Relaxed structures: InGa2AlAs4

The amount of Se in InGa2AlAs4 was varied, by putting it in place of one As atom (next to 1 Al, 1 Ga and 2 In) in cells of 32, 16 and 8 atoms. In each cell the atoms and the lattice relaxed.

Se substituting for As (next to 1 Al, 1 Ga and 2 In) in InGa2AlAs4 (Pm), 6.25% Se, relaxed in PBEsol (VASP):
32
Lattice="4.7549 0 6.7224 -7.1018 8.1717 -0.0216 -7.1018 -8.1717 -0.0216" pbc="T T T"
As -11.725 -0.004 0.845
As -4.623 -4.082 0.867
As -8.398 -2.056 0.891
As -1.296 -2.03 0.913
As -4.639 0.013 0.874
Se -8.384 2.043 0.877
As -1.284 2.043 0.898
As -4.639 4.073 0.874
Ga -4.734 -4.094 3.348
Ga -8.261 -2.049 3.341
Ga -1.157 2.043 3.344
Ga -1.159 -2.037 3.362
Ga -4.74 -0.019 3.353
Ga 2.368 0.009 3.37
Ga -8.27 2.043 3.447
Ga -4.74 4.105 3.353
As -2.369 -4.07 4.079
As -9.47 -0.015 4.057
As -2.37 0.012 4.058
As -2.37 4.074 4.058
As -5.912 -2.056 4.182
As 1.19 -2.03 4.203
As -5.886 2.043 4.18
As 1.189 2.043 4.199
In -2.297 -0.087 6.643
In -2.297 4.172 6.643
In -2.321 -4.094 6.686
Al -5.908 -2.052 6.679
Al 1.194 -2.034 6.7
In -9.423 0.008 6.665
Al -5.938 2.043 6.668
Al 1.205 2.043 6.697

Se substituting for As (next to 1 Al, 1 Ga and 2 In) in InGa2AlAs4 (Pm), 12.5% Se, relaxed in PBEsol (VASP):
16
Lattice="-7.0982 4.0769 -0.0028 7.0982 4.0769 0.0028 2.3635 -4.0769 -6.7569" pbc="T T T"
As -2.26 -0.009 -5.864
As 4.838 0.009 -5.861
As 1.056 -2.038 -5.823
Se 1.078 2.038 -5.832
Ga 4.706 -0.007 -3.375
Ga -5.89 2.038 -3.373
Ga 4.706 4.084 -3.375
Ga 1.186 2.038 -3.253
As -0.025 -0.023 -2.658
As -0.025 4.1 -2.658
As -3.551 2.038 -2.522
As 3.566 2.038 -2.515
In 0.057 0.083 -0.069
In 0.057 3.994 -0.069
Al -3.559 2.038 -0.028
Al 3.506 2.038 -0.027

Se substituting for As (next to 1 Al, 1 Ga and 2 In) in InGa2AlAs4 (Pm), 25% Se, relaxed in PBEsol (VASP):
8
Lattice="0 -4.06 0 -7.0957 0 -0.0911 2.2799 0 -6.8427" pbc="T T T"
Se 0.982 -2.03 -5.923
As -2.328 0 -5.948
Ga -5.92 -2.03 -3.426
Ga -2.463 0 -3.445
As -0.084 0 -2.742
As -3.588 -2.03 -2.556
In -6.965 0 -0.245
Al -3.584 -2.03 -0.074
